Sr3Al2O3Se3 (Imm2)

Sr3Al2O3Se3 was derived from Sr3Al2O3S3 (Imm2; itself made from Sr3Fe2O6 by substitution) by replacing S by Se.

Method
We optimised the atoms and lattice with plane-wave PBEsol in VASP, keeping the symmetry. For comparison we relaxed it with the machine-learned potential SevenNet-l3i5.

Computing times, on virtual CPUs of a shared server
Method | k-points | One run
PBEsol (VASP) | 9×9×9 | 4.5 min on 6 CPUs
SevenNet-l3i5 | n/a | under 1 s on 1 CPU
One run is the wall time to compute the 11-atom cell from scratch, at fixed geometry with those k-points, plus any analysis of its bands, orbitals and charges, which differs between methods.

A machine-learned potential finds that this structure, once disturbed, distorts and gains at least 290 meV per atom.

Structure
{"space_group": "Imm2 (No. 44)", "abc_angstrom": [3.841, 4.809, 23.825], "angles": [90, 90, 90], "sites": [["O", "2a", 0, 0, 0.1951], ["O", "2b", 0, 0.5, 0.1162], ["O", "2b", 0, 0.5, 0.4306], ["Al", "2a", 0, 0, 0.1229], ["Al", "2a", 0, 0, 0.906], ["Se", "2a", 0, 0, 0.8005], ["Se", "2b", 0.5, 0, 0.066], ["Se", "2b", 0.5, 0, 0.4014], ["Sr", "2a", 0, 0, 0.2953], ["Sr", "2a", 0, 0, 0.6734], ["Sr", "2a", 0, 0, 0.4926]]}

Stability
At 0 K, SevenNet-l3i5 finds it unstable, with imaginary vibration at the zone centre (down to 391i cm⁻¹).

Properties
Band gap (eV): PBEsol gives 1.13
Formation energy (eV/atom): PBEsol gives −1.907, SevenNet-l3i5 gives −1.864
Volume per atom (Å³): PBEsol gives 20.00, SevenNet-l3i5 gives 20.92
Harmonic-mean electron mass (m_e): PBEsol gives 0.327
Harmonic-mean hole mass (m_e): PBEsol gives 0.54

In PBEsol the gap is direct; the valence edge is mainly Se p.